Crystal record: KMoAl2F6 (Fm-3m)

This crystal was built from KMoTl2F6 (Fm-3m) by replacing Tl by Al.

Method
PBE: plane-wave DFT (VASP), gave the structure
HSE06@PBE: hybrid DFT (GPAW), at the PBE geometry
MACE-MPA-0: machine-learned potential, relaxed for itself

Computing times, on virtual CPUs of a shared server
Method | k-points | One run
PBE (VASP) | 5×5×5 | not given
HSE06@PBE (GPAW) | 3×3×3 | 1.8 min on 4 CPUs
MACE-MPA-0 | n/a | under 1 s on 1 CPU
One run is the wall time to compute the 10-atom cell from scratch, at fixed geometry with those k-points, plus any analysis of its bands, orbitals and charges, which differs between methods.

A machine-learned potential finds that this structure, once disturbed, distorts and gains at least 325 meV per atom. The HSE06@PBE k-mesh misses a band edge, which was reached by a step of 0.58 eV along the PBE bands. The spins were started parallel, and another order may lie lower.

Structure
The crystal is cubic (Fm-3m). Its primitive cell in extended XYZ format, in Å:
10
Lattice="0 4.5499 4.5499 4.5499 0 4.5499 4.5499 4.5499 0" pbc="T T T"
F 4.55 7.045 4.55
F 4.55 4.55 2.055
F 4.55 4.55 7.045
F 2.055 4.55 4.55
F 4.55 2.055 4.55
F 7.045 4.55 4.55
K 4.55 4.55 4.55
Mo 0 0 0
Al 6.825 6.825 6.825
Al 2.275 2.275 2.275

K has 6 F at 2.49 Å; Mo has 6 F at 2.06 Å.

Properties
Band gap (eV): PBE gives 0.06, HSE06@PBE gives 1.54
Formation energy (eV/atom): PBE gives −1.827
Spin moment per atom (μB): PBE gives 0.30, HSE06@PBE gives 0.30
Volume per atom (Å³): PBE gives 18.84, MACE-MPA-0 gives 20.11

The PBE gap is so narrow that the bands may be crossed or inverted.

Stability
At 0 K, MACE-MPA-0 finds it unstable, with imaginary vibration at the zone centre (down to 117i cm⁻¹).